Relaxed structures: Ge9Si

A uniaxial stress strained Ge9Si along [11-20]. Positive strain is tensile. Indices refer to the conventional cell of the ordered crystal (R3m). On the cubic axes of the simpler crystal in which Si and Ge aren't told apart, [11-20] is of the type <110>. The atoms and the rest of the lattice relaxed, so that the only stress is the imposed one.

Ge9Si (R3m), -2% uniaxial strain along [11-20], relaxed in LDA (Quantum ESPRESSO):
{"group": "Cm", "cell": {"a": 6.889, "b": 3.879, "c": 16.356, "beta": 98.43}, "sites": [["Ge", "2a", 0.0515, 0, 0.1515], ["Ge", "2a", 0.0992, 0.5, 0.8002], ["Ge", "2a", 0.151, 0.5, 0.9504], ["Ge", "2a", 0.1988, 0, 0.5991], ["Ge", "2a", 0.2507, 0, 0.7492], ["Ge", "2a", 0.2982, 0.5, 0.3975], ["Ge", "2a", 0.3503, 0.5, 0.5481], ["Ge", "2a", 0.4001, 0, 0.2028], ["Ge", "2a", 0.4995, 0.5, 0.0014], ["Si", "2a", 0.4507, 0, 0.3499]]}

Ge9Si (R3m), -1% uniaxial strain along [11-20], relaxed in LDA (Quantum ESPRESSO):
{"group": "Cm", "cell": {"a": 6.872, "b": 3.918, "c": 16.325, "beta": 98.25}, "sites": [["Ge", "2a", 0.051, 0, 0.1516], ["Ge", "2a", 0.0996, 0.5, 0.8001], ["Ge", "2a", 0.1506, 0.5, 0.9505], ["Ge", "2a", 0.1992, 0, 0.599], ["Ge", "2a", 0.2502, 0, 0.7494], ["Ge", "2a", 0.2987, 0.5, 0.3974], ["Ge", "2a", 0.3499, 0.5, 0.5482], ["Ge", "2a", 0.4005, 0, 0.2026], ["Ge", "2a", 0.4999, 0.5, 0.0012], ["Si", "2a", 0.4503, 0, 0.35]]}

Ge9Si (R3m), +1% uniaxial strain along [11-20], relaxed in LDA (Quantum ESPRESSO):
{"group": "Cm", "cell": {"a": 6.837, "b": 3.998, "c": 16.263, "beta": 97.87}, "sites": [["Ge", "2a", 0.0988, 0.5, 0.7976], ["Ge", "2a", 0.151, 0, 0.4515], ["Ge", "2a", 0.2005, 0, 0.6029], ["Ge", "2a", 0.2506, 0.5, 0.2504], ["Ge", "2a", 0.3, 0.5, 0.4013], ["Ge", "2a", 0.3502, 0, 0.0492], ["Ge", "2a", 0.3996, 0, 0.2002], ["Ge", "2a", 0.4499, 0.5, 0.8481], ["Ge", "2a", 0.4992, 0.5, 0.999], ["Si", "2a", 0.0503, 0.5, 0.6498]]}

Ge9Si (R3m), +2% uniaxial strain along [11-20], relaxed in LDA (Quantum ESPRESSO):
{"group": "Cm", "cell": {"a": 6.821, "b": 4.037, "c": 16.23, "beta": 97.66}, "sites": [["Ge", "2a", 0.0985, 0.5, 0.7978], ["Ge", "2a", 0.1514, 0, 0.4514], ["Ge", "2a", 0.2001, 0, 0.6031], ["Ge", "2a", 0.251, 0.5, 0.2502], ["Ge", "2a", 0.2996, 0.5, 0.4015], ["Ge", "2a", 0.3505, 0, 0.049], ["Ge", "2a", 0.3993, 0, 0.2003], ["Ge", "2a", 0.4503, 0.5, 0.8479], ["Ge", "2a", 0.4988, 0.5, 0.9991], ["Si", "2a", 0.0505, 0.5, 0.6497]]}

Ge9Si (R3m), +2% uniaxial strain along [11-20], other dimensions held, relaxed in LDA (Quantum ESPRESSO):
{"group": "Cm", "cell": {"a": 6.854, "b": 4.037, "c": 16.293, "beta": 98.05}, "sites": [["Ge", "2a", 0.0985, 0.5, 0.7978], ["Ge", "2a", 0.1514, 0, 0.4514], ["Ge", "2a", 0.2, 0, 0.6031], ["Ge", "2a", 0.2509, 0.5, 0.2502], ["Ge", "2a", 0.2997, 0.5, 0.4015], ["Ge", "2a", 0.3506, 0, 0.049], ["Ge", "2a", 0.3992, 0, 0.2003], ["Ge", "2a", 0.4503, 0.5, 0.8479], ["Ge", "2a", 0.4989, 0.5, 0.9991], ["Si", "2a", 0.0504, 0.5, 0.6497]]}
